Relaxed structures: SrCaMgPAs

In SrCaMgPAs, one P atom in 6 was replaced by N or Si. All runs used one cell of 30 atoms, in which the atoms and the lattice relaxed.

N substituting for P in SrCaMgPAs (Cmc21), 1 in 6, relaxed in HSE06:
30
Lattice="-4.2586 -0.0208 7.2837 6.3853 8.1883 -0.0256 -6.3836 8.1869 -0.0213" pbc="T T T"
Sr -2.08 4.801 -0.007
As -4.291 7.194 0.305
As 0.007 7.166 0.321
As 4.289 7.201 0.273
P 2.195 10.911 0.566
P -2.195 10.898 0.674
N -0.004 2.394 0.859
Mg -1.905 1.612 1.269
Mg 0.009 9.743 1.263
Mg -4.49 9.796 1.279
Ca -2.175 7.685 2.429
Ca 2.186 7.67 2.42
Ca -6.4 7.553 2.467
Sr -0.008 3.333 3.381
Sr -4.249 3.403 3.502
Sr -2.128 11.517 3.635
As 0.038 9.202 3.946
As -2.135 1.023 3.981
As -4.289 9.172 3.969
P -4.256 13.576 4.125
P -2.117 5.446 4.25
P -6.397 5.415 4.327
Mg -4.264 6.63 4.919
Mg 0.063 6.639 4.874
Mg -2.187 14.828 4.912
Ca -2.095 8.698 6.071
Ca -6.422 8.759 6.088
Ca -4.254 0.803 6.256
Sr -4.283 12.955 7.136
Sr -2.145 4.764 7.256

N substituting for P in SrCaMgPAs (Cmc21), 1 in 6, relaxed in PBEsol:
30
Lattice="-4.2299 -0.0184 7.1883 6.3421 8.116 -0.0228 -6.3391 8.1136 -0.0178" pbc="T T T"
Sr -2.022 4.729 0.009
Sr 2.062 4.718 -0.012
As -4.263 7.125 0.322
As 0.008 7.101 0.333
As 4.263 7.132 0.285
P 2.181 10.83 0.536
P -2.181 10.817 0.66
N -0.006 2.445 0.811
Mg -1.895 1.606 1.245
Mg 0.011 9.665 1.242
Mg -4.458 9.721 1.264
Ca -6.357 7.476 2.444
Ca -2.158 7.621 2.401
Ca 2.172 7.605 2.388
Sr -0.012 3.314 3.355
Sr -4.218 3.375 3.452
Sr -2.111 11.407 3.605
As -2.118 1.022 3.935
As -4.264 9.102 3.932
As 0.041 9.129 3.907
P -4.224 13.439 4.055
P -2.102 5.386 4.185
P -6.353 5.345 4.266
Mg 0.065 6.575 4.814
Mg -4.236 6.568 4.855
Mg -2.171 14.687 4.857
Ca -2.08 8.611 5.995
Ca -6.381 8.675 6.019
Ca -4.223 0.802 6.159
Sr -4.255 12.843 7.051

N substituting for P in SrCaMgPAs (Cmc21), 1 in 6, relaxed in r2SCAN:
30
Lattice="-4.2591 -0.0193 7.2644 6.386 8.2001 -0.0238 -6.3843 8.1988 -0.0196" pbc="T T T"
Sr -2.07 4.808 0.011
Sr 2.103 4.792 -0.008
As -4.291 7.212 0.303
As 0.007 7.186 0.318
As 4.289 7.219 0.272
P 2.195 10.924 0.56
P -2.196 10.912 0.67
N -0.004 2.409 0.846
Mg -1.905 1.615 1.261
Mg -4.489 9.811 1.273
Mg 0.008 9.756 1.258
Ca -2.175 7.699 2.419
Ca 2.185 7.685 2.411
Ca -6.4 7.566 2.458
Sr -0.008 3.334 3.397
Sr -4.248 3.399 3.506
Sr -2.129 11.526 3.645
As 0.037 9.208 3.933
As -2.133 1.017 3.965
As -4.291 9.179 3.955
P -4.256 13.602 4.115
P -2.118 5.458 4.235
P -6.397 5.425 4.311
Mg -4.265 6.641 4.905
Mg 0.061 6.65 4.863
Mg -2.185 14.85 4.901
Ca -2.095 8.708 6.053
Ca -6.423 8.77 6.07
Ca -4.254 0.799 6.23
Sr -4.284 12.986 7.137

Si substituting for P in SrCaMgPAs (Cmc21), 1 in 6, spin-polarized, relaxed in HSE06:
30
Lattice="-4.3462 0.0002 7.2003 6.5195 8.3741 0.0001 -6.5188 8.3736 0.0002" pbc="T T T"
Sr -2.231 4.978 0.006
Sr 2.222 4.989 0.028
Sr 0.008 13.335 0.075
As -4.322 7.356 0.315
As 0 7.383 0.316
As 4.323 7.36 0.334
Si -0.001 2.826 0.615
P -2.142 11.189 0.571
P 2.144 11.187 0.604
Mg -4.282 9.959 1.231
Mg -0.002 9.98 1.246
Mg 4.285 9.962 1.253
Ca -2.158 7.808 2.434
Ca 2.152 7.817 2.441
Ca -6.513 7.892 2.407
Sr -4.348 3.419 3.618
Sr -2.176 11.805 3.611
Sr 0.007 3.42 3.728
As -2.187 1.006 3.94
As -4.329 9.376 3.913
As -0.002 9.377 3.933
P -6.516 5.579 4.16
P -2.171 5.559 4.202
P -4.349 13.959 4.243
Mg -4.344 6.758 4.848
Mg -2.154 15.143 4.834
Mg -0.021 6.77 4.863
Ca 2.169 8.817 6.036
Ca -6.501 8.904 6.03
Ca -2.186 8.934 6.033

Si substituting for P in SrCaMgPAs (Cmc21), 1 in 6, spin-polarized, relaxed in PBEsol:
30
Lattice="-4.3269 -0.0008 7.0604 6.4925 8.3025 0.0002 -6.4901 8.3007 -0.001" pbc="T T T"
Sr 2.215 4.943 0.047
Sr -2.221 4.94 0.058
Sr 0.009 13.22 0.106
As -4.313 7.296 0.326
As 0 7.297 0.332
As 4.316 7.291 0.345
Si 0 2.832 0.472
P -2.133 11.099 0.556
P 2.136 11.098 0.593
Mg -4.296 9.917 1.194
Mg 0 9.903 1.224
Mg 4.3 9.919 1.212
Ca -6.481 7.829 2.364
Ca -2.162 7.78 2.383
Ca 2.155 7.78 2.386
Sr 0.01 3.386 3.608
Sr -2.168 11.69 3.582
Sr -4.328 3.358 3.665
As -2.162 0.992 3.872
As -4.314 9.297 3.866
As -0.011 9.291 3.871
P -6.49 5.509 4.057
P -2.162 5.499 4.079
P -4.325 13.827 4.133
Mg -4.326 6.68 4.744
Mg -0.021 6.691 4.742
Mg -2.14 14.998 4.724
Ca 2.159 8.723 5.891
Ca -6.476 8.819 5.908
Ca -2.17 8.831 5.92

Si substituting for P in SrCaMgPAs (Cmc21), 1 in 6, spin-polarized, relaxed in r2SCAN:
30
Lattice="-4.3493 -0.0115 7.1751 6.5251 8.3806 -0.0129 -6.524 8.3798 -0.0138" pbc="T T T"
Sr -2.237 4.989 0.012
Sr 2.229 4.996 0.025
Sr 0.008 13.354 0.078
As -4.331 7.376 0.298
As 0.002 7.388 0.298
As 4.331 7.379 0.314
Si -0.001 2.825 0.572
P -2.144 11.19 0.552
P 2.146 11.191 0.588
Mg -4.292 9.972 1.219
Mg 0 9.984 1.226
Mg 4.294 9.977 1.24
Ca -2.161 7.818 2.406
Ca 2.156 7.823 2.412
Ca -6.518 7.904 2.383
Sr -4.354 3.403 3.645
Sr -2.176 11.796 3.606
Sr 0.009 3.394 3.719
As -2.19 0.99 3.924
As -4.329 9.367 3.89
As -0.003 9.367 3.899
P -6.524 5.586 4.127
P -2.169 5.56 4.16
P -4.352 13.964 4.195
Mg -4.345 6.756 4.814
Mg -0.018 6.766 4.824
Mg -2.159 15.149 4.787
Ca 2.169 8.816 5.991
Ca -6.508 8.892 5.991
Ca -2.183 8.925 5.995
